Computed properties of ScVGaAs (Pmn21)

This crystal was modelled from ScVAlAs (Pmn21; itself made from TiSi by substitution) by replacing Al by Ga.

Method
Structure relaxed by PBEsol in the program VASP. Relaxed separately: the machine-learned potential PET-OMAD-S.

Computing times, on virtual CPUs of a shared server
Method | k-points | One run
PBEsol (VASP) | 7×4×5 | not given
r2SCAN (GPAW) | 7×4×5 | 17 min on 6 CPUs
PET-OMAD-S | n/a | under 1 s on 1 CPU
One run is the wall time to compute the 8-atom cell from scratch, at fixed geometry with those k-points, plus any analysis of its bands, orbitals and charges, which differs between methods.

Structure
data_ScVGaAs
_symmetry_space_group_name_H-M 'Pmn21'
_symmetry_Int_Tables_number 31
_cell_length_a 3.722
_cell_length_b 6.712
_cell_length_c 5.161
_cell_angle_alpha 90
_cell_angle_beta 90
_cell_angle_gamma 90
loop_
_atom_site_label
_atom_site_fract_x
_atom_site_fract_y
_atom_site_fract_z
Ga1 0 0.6822 0.6626
Sc1 0 0.0753 0.3656
V1 0 0.5734 0.1256
As1 0 0.2241 0.8462

Properties
Property | Method and value
Formation energy (eV/atom) | PBEsol gives −0.545, PET-OMAD-S gives −0.530
Volume per atom (Å³) | PBEsol gives 16.12, PET-OMAD-S gives 16.08
Bulk modulus (GPa) | PET-OMAD-S gives 117

It has no band gap in PBEsol.

Stability
At 0 K, PET-OMAD-S finds no imaginary vibration in a supercell of 64 atoms.